Relaxed structures: Ti4C2AsSe

In Ti4C2AsSe, every Ti atom was replaced by V, Fe, Zr or Sn. Each began in the structure of Ti4C2AsSe, and the atoms and the lattice relaxed within its symmetry.

Ti4C2AsSe (P-6m2), relaxed in GAM (VASP):
{"group": "P-6m2", "cell": {"a": 3.188, "c": 12.072}, "sites": [["As", "1a", 0, 0, 0], ["C", "2i", "2/3", "1/3", 0.2532], ["Se", "1d", "1/3", "2/3", 0.5], ["Ti", "2g", 0, 0, 0.3442], ["Ti", "2h", "1/3", "2/3", 0.1611]]}

Ti4C2AsSe (P-6m2), relaxed in r2SCAN+rVV10 (our DFT code):
{"group": "P-6m2", "cell": {"a": 3.23, "c": 11.729}, "sites": [["As", "1a", 0, 0, 0], ["C", "2i", "2/3", "1/3", 0.2507], ["Se", "1d", "1/3", "2/3", 0.5], ["Ti", "2g", 0, 0, 0.3448], ["Ti", "2h", "1/3", "2/3", 0.155]]}

Ti4C2AsSe (P-6m2), relaxed in HSE06 (our DFT code):
{"group": "P-6m2", "cell": {"a": 3.211, "c": 11.715}, "sites": [["As", "1a", 0, 0, 0], ["C", "2i", "2/3", "1/3", 0.2507], ["Se", "1d", "1/3", "2/3", 0.5], ["Ti", "2g", 0, 0, 0.3447], ["Ti", "2h", "1/3", "2/3", 0.1554]]}

Ti4C2AsSe (P-6m2), relaxed in LDA (SIESTA):
{"group": "P-6m2", "cell": {"a": 3.183, "c": 11.703}, "sites": [["As", "1a", 0, 0, 0], ["C", "2i", "2/3", "1/3", 0.2511], ["Se", "1d", "1/3", "2/3", 0.5], ["Ti", "2g", 0, 0, 0.3447], ["Ti", "2h", "1/3", "2/3", 0.1567]]}

V4C2AsSe (P-6m2), relaxed in PBEsol (our DFT code):
{"group": "P-6m2", "cell": {"a": 3.095, "c": 11.248}, "sites": [["As", "1a", 0, 0, 0], ["C", "2i", "2/3", "1/3", 0.2495], ["Se", "1d", "1/3", "2/3", 0.5], ["V", "2g", 0, 0, 0.3381], ["V", "2h", "1/3", "2/3", 0.1587]]}

V4C2AsSe (P-6m2), relaxed in GAM (VASP):
{"group": "P-6m2", "cell": {"a": 3.073, "c": 11.541}, "sites": [["As", "1a", 0, 0, 0], ["C", "2i", "2/3", "1/3", 0.2492], ["Se", "1d", "1/3", "2/3", 0.5], ["V", "2g", 0, 0, 0.3353], ["V", "2h", "1/3", "2/3", 0.159]]}

V4C2AsSe (P-6m2), relaxed in r2SCAN+rVV10 (our DFT code):
{"group": "P-6m2", "cell": {"a": 3.134, "c": 11.175}, "sites": [["As", "1a", 0, 0, 0], ["C", "2i", "2/3", "1/3", 0.2495], ["Se", "1d", "1/3", "2/3", 0.5], ["V", "2g", 0, 0, 0.337], ["V", "2h", "1/3", "2/3", 0.1583]]}

V4C2AsSe (P-6m2), relaxed in HSE06 (our DFT code):
{"group": "P-6m2", "cell": {"a": 3.137, "c": 10.99}, "sites": [["As", "1a", 0, 0, 0], ["C", "2i", "2/3", "1/3", 0.2499], ["Se", "1d", "1/3", "2/3", 0.5], ["V", "2g", 0, 0, 0.3361], ["V", "2h", "1/3", "2/3", 0.1605]]}

Fe4C2AsSe (P-6m2), spin-polarized, relaxed in PBEsol (our DFT code):
{"group": "P-6m2", "cell": {"a": 2.983, "c": 11.112}, "sites": [["As", "1a", 0, 0, 0], ["C", "2i", "2/3", "1/3", 0.2463], ["Fe", "2g", 0, 0, 0.3236], ["Fe", "2h", "1/3", "2/3", 0.163], ["Se", "1d", "1/3", "2/3", 0.5]]}

Fe4C2AsSe (P-6m2), spin-polarized, relaxed in GAM (VASP) (doubtful: it relaxed to a cell whose proportions differ from the given one's by over 8%):
{"group": "P-6m2", "cell": {"a": 2.979, "c": 11.922}, "sites": [["As", "1a", 0, 0, 0], ["C", "2i", "2/3", "1/3", 0.2563], ["Fe", "2g", 0, 0, 0.3206], ["Fe", "2h", "1/3", "2/3", 0.1661], ["Se", "1d", "1/3", "2/3", 0.5]]}

Fe4C2AsSe (P-6m2), spin-polarized, relaxed in r2SCAN+rVV10 (our DFT code):
{"group": "P-6m2", "cell": {"a": 3.069, "c": 11.092}, "sites": [["As", "1a", 0, 0, 0], ["C", "2i", "2/3", "1/3", 0.2606], ["Fe", "2g", 0, 0, 0.3256], ["Fe", "2h", "1/3", "2/3", 0.1628], ["Se", "1d", "1/3", "2/3", 0.5]]}

Fe4C2AsSe (P-6m2), spin-polarized, relaxed in HSE06 (our DFT code) (doubtful):
{"group": "P-6m2", "cell": {"a": 3.28, "c": 10.711}, "sites": [["As", "1a", 0, 0, 0], ["C", "2i", "2/3", "1/3", 0.2444], ["Fe", "2g", 0, 0, 0.3283], ["Fe", "2h", "1/3", "2/3", 0.1652], ["Se", "1d", "1/3", "2/3", 0.5]]}

Zr4C2AsSe (P-6m2), relaxed in GAM (VASP):
{"group": "P-6m2", "cell": {"a": 3.431, "c": 12.925}, "sites": [["As", "1a", 0, 0, 0], ["C", "2i", "2/3", "1/3", 0.2519], ["Se", "1d", "1/3", "2/3", 0.5], ["Zr", "2g", 0, 0, 0.3454], ["Zr", "2h", "1/3", "2/3", 0.1552]]}

Zr4C2AsSe (P-6m2), relaxed in r2SCAN+rVV10 (our DFT code):
{"group": "P-6m2", "cell": {"a": 3.47, "c": 12.56}, "sites": [["As", "1a", 0, 0, 0], ["C", "2i", "2/3", "1/3", 0.2498], ["Se", "1d", "1/3", "2/3", 0.5], ["Zr", "2g", 0, 0, 0.346], ["Zr", "2h", "1/3", "2/3", 0.15]]}

Zr4C2AsSe (P-6m2), relaxed in HSE06 (our DFT code):
{"group": "P-6m2", "cell": {"a": 3.453, "c": 12.577}, "sites": [["As", "1a", 0, 0, 0], ["C", "2i", "2/3", "1/3", 0.25], ["Se", "1d", "1/3", "2/3", 0.5], ["Zr", "2g", 0, 0, 0.3459], ["Zr", "2h", "1/3", "2/3", 0.151]]}

Sn4C2AsSe (P-6m2), relaxed in GAM (VASP):
{"group": "P-6m2", "cell": {"a": 3.764, "c": 13.162}, "sites": [["As", "1a", 0, 0, 0], ["C", "2i", "2/3", "1/3", 0.2578], ["Se", "1d", "1/3", "2/3", 0.5], ["Sn", "2g", 0, 0, 0.3423], ["Sn", "2h", "1/3", "2/3", 0.1432]]}

Sn4C2AsSe (P-6m2), relaxed in r2SCAN+rVV10 (our DFT code):
{"group": "P-6m2", "cell": {"a": 3.654, "c": 12.84}, "sites": [["As", "1a", 0, 0, 0], ["C", "2i", "2/3", "1/3", 0.253], ["Se", "1d", "1/3", "2/3", 0.5], ["Sn", "2g", 0, 0, 0.3447], ["Sn", "2h", "1/3", "2/3", 0.1427]]}

Sn4C2AsSe (P-6m2), relaxed in HSE06 (our DFT code):
{"group": "P-6m2", "cell": {"a": 3.646, "c": 12.837}, "sites": [["As", "1a", 0, 0, 0], ["C", "2i", "2/3", "1/3", 0.2544], ["Se", "1d", "1/3", "2/3", 0.5], ["Sn", "2g", 0, 0, 0.3444], ["Sn", "2h", "1/3", "2/3", 0.142]]}

Sn4C2AsSe (P-6m2), relaxed in LDA (SIESTA):
{"group": "P-6m2", "cell": {"a": 3.648, "c": 12.91}, "sites": [["As", "1a", 0, 0, 0], ["C", "2i", "2/3", "1/3", 0.2528], ["Se", "1d", "1/3", "2/3", 0.5], ["Sn", "2g", 0, 0, 0.3454], ["Sn", "2h", "1/3", "2/3", 0.1445]]}

Zr4C2AsSe (P-6m2), held on the lattice of Ti4C2AsSe, relaxed in r2SCAN (our DFT code):
{"group": "P-6m2", "cell": {"a": 3.238, "c": 11.754}, "sites": [["As", "1a", 0, 0, 0], ["C", "2i", "2/3", "1/3", 0.2499], ["Se", "1d", "1/3", "2/3", 0.5], ["Zr", "2g", 0, 0, 0.3498], ["Zr", "2h", "1/3", "2/3", 0.1492]]}

Zr4C2AsSe (P-6m2), held on the lattice of Ti4C2AsSe, relaxed in PBEsol (our DFT code):
{"group": "P-6m2", "cell": {"a": 3.195, "c": 11.74}, "sites": [["As", "1a", 0, 0, 0], ["C", "2i", "2/3", "1/3", 0.2501], ["Se", "1d", "1/3", "2/3", 0.5], ["Zr", "2g", 0, 0, 0.3505], ["Zr", "2h", "1/3", "2/3", 0.15]]}

Zr4C2AsSe (P-6m2), held on the lattice of Ti4C2AsSe, relaxed in GAM (VASP):
{"group": "P-6m2", "cell": {"a": 3.188, "c": 12.072}, "sites": [["As", "1a", 0, 0, 0], ["C", "2i", "2/3", "1/3", 0.2508], ["Se", "1d", "1/3", "2/3", 0.5], ["Zr", "2g", 0, 0, 0.3497], ["Zr", "2h", "1/3", "2/3", 0.1519]]}

Zr4C2AsSe (P-6m2), held on the lattice of Ti4C2AsSe, relaxed in r2SCAN+rVV10 (our DFT code):
{"group": "P-6m2", "cell": {"a": 3.23, "c": 11.73}, "sites": [["As", "1a", 0, 0, 0], ["C", "2i", "2/3", "1/3", 0.2499], ["Se", "1d", "1/3", "2/3", 0.5], ["Zr", "2g", 0, 0, 0.3499], ["Zr", "2h", "1/3", "2/3", 0.1492]]}

Zr4C2AsSe (P-6m2), held on the lattice of Ti4C2AsSe, relaxed in HSE06 (our DFT code):
{"group": "P-6m2", "cell": {"a": 3.211, "c": 11.716}, "sites": [["As", "1a", 0, 0, 0], ["C", "2i", "2/3", "1/3", 0.2499], ["Se", "1d", "1/3", "2/3", 0.5], ["Zr", "2g", 0, 0, 0.3501], ["Zr", "2h", "1/3", "2/3", 0.1496]]}
